Relaxed structures: Zn3STe2

In Zn3STe2, every Zn atom was replaced by Mg or Cd. Each began in the structure of Zn3STe2, and the atoms and the lattice relaxed within its symmetry.

Zn3STe2 (I-4m2), relaxed in PBEsol (VASP):
{"group": "I-4m2", "cell": {"a": 4.142, "c": 17.371}, "sites": [["S", "2c", 0, 0.5, 0.25], ["Te", "4f", 0, 0.5, 0.5902], ["Zn", "2b", 0, 0, 0.5], ["Zn", "4e", 0, 0, 0.1807]]}

Zn3STe2 (I-4m2), relaxed in PBEsol+D3 (SIESTA):
{"group": "I-4m2", "cell": {"a": 4.109, "c": 17.057}, "sites": [["S", "2c", 0, 0.5, 0.25], ["Te", "4f", 0, 0.5, 0.5912], ["Zn", "2b", 0, 0, 0.5], ["Zn", "4e", 0, 0, 0.1828]]}

Mg3STe2 (I-4m2), relaxed in PBEsol (VASP):
{"group": "I-4m2", "cell": {"a": 4.402, "c": 18.129}, "sites": [["Mg", "2b", 0, 0, 0.5], ["Mg", "4e", 0, 0, 0.1841], ["S", "2c", 0, 0.5, 0.25], ["Te", "4f", 0, 0.5, 0.5923]]}

Mg3STe2 (I-4m2), relaxed in PBEsol+D3 (SIESTA):
{"group": "I-4m2", "cell": {"a": 4.39, "c": 17.907}, "sites": [["Mg", "2b", 0, 0, 0.5], ["Mg", "4e", 0, 0, 0.1838], ["S", "2c", 0, 0.5, 0.25], ["Te", "4f", 0, 0.5, 0.5923]]}

Cd3STe2 (I-4m2), relaxed in PBEsol (VASP):
{"group": "I-4m2", "cell": {"a": 4.451, "c": 18.669}, "sites": [["Cd", "2b", 0, 0, 0.5], ["Cd", "4e", 0, 0, 0.1801], ["S", "2c", 0, 0.5, 0.25], ["Te", "4f", 0, 0.5, 0.59]]}

Cd3STe2 (I-4m2), relaxed in PBEsol+D3 (SIESTA):
{"group": "I-4m2", "cell": {"a": 4.404, "c": 18.205}, "sites": [["Cd", "2b", 0, 0, 0.5], ["Cd", "4e", 0, 0, 0.1816], ["S", "2c", 0, 0.5, 0.25], ["Te", "4f", 0, 0.5, 0.5908]]}
